Crystal record: Cd2MgSTe2 (Cm)

This crystal was derived from Cd2ZnSTe2 (Cm; itself made from CdTe by substitution) by replacing Zn by Mg.

The geometry is from PBE (Quantum ESPRESSO, 45 Ry cutoff) under symmetry constraints. Single-point runs followed with the hybrid HSE06@PBE (GPAW) and r2SCAN (GPAW). Values from the machine-learned potential PET-OMat-S+D3(BJ) follow a separate relaxation.

Computing times, on virtual CPUs of a shared server
Method | k-points | One run
PBE (Quantum ESPRESSO) | 6×6×5 | not given
r2SCAN (GPAW) | 6×6×5 | 12 min on 2 CPUs
HSE06@PBE (GPAW) | 3×3×3 | 2.1 min on 2 CPUs
PET-OMat-S+D3(BJ) | n/a | under 1 s on 1 CPU
One run is the wall time to compute the 6-atom cell from scratch, at fixed geometry with those k-points, plus any analysis of its bands, orbitals and charges, which differs between methods.

Spin-orbit coupling is left out of the properties listed below, though the crystal holds Te. The formation energy's elemental references include the S8 molecule.

Monoclinic, Cm (No. 8), with a = 14.855 Å, b = 4.496 Å, c = 6.309 Å, β = 114.9°
S 2a (0.5033, 0, 0.752)
Mg 2a (0.6505, 0, 0.670)
Cd 2a (0.0021, 0, 0.971), 2a (0.3464, 0, 0.362)
Te 2a (0.1651, 0, 0.421), 2a (0.8327, 0, 0.074)

Mg has 1 S at 2.45 and 3 Te at 2.80 to 2.83 Å.

At 0 K, PET-OMat-S+D3(BJ) finds no imaginary vibration in a supercell of 48 atoms.

Property | Method and value
Band gap (eV) | PBE gives 0.94, HSE06@PBE gives 1.66, r2SCAN gives 1.42
Formation energy (eV/atom) | PBE gives −0.667, PET-OMat-S+D3(BJ) gives −0.630
Volume per atom (Å³) | PBE gives 31.84, PET-OMat-S+D3(BJ) gives 30.47
Bulk modulus (GPa) | PET-OMat-S+D3(BJ) gives 44
Harmonic-mean electron mass (m_e) | PBE gives 0.117, r2SCAN gives 0.151

In PBE the gap is direct; the valence edge is mainly Te p.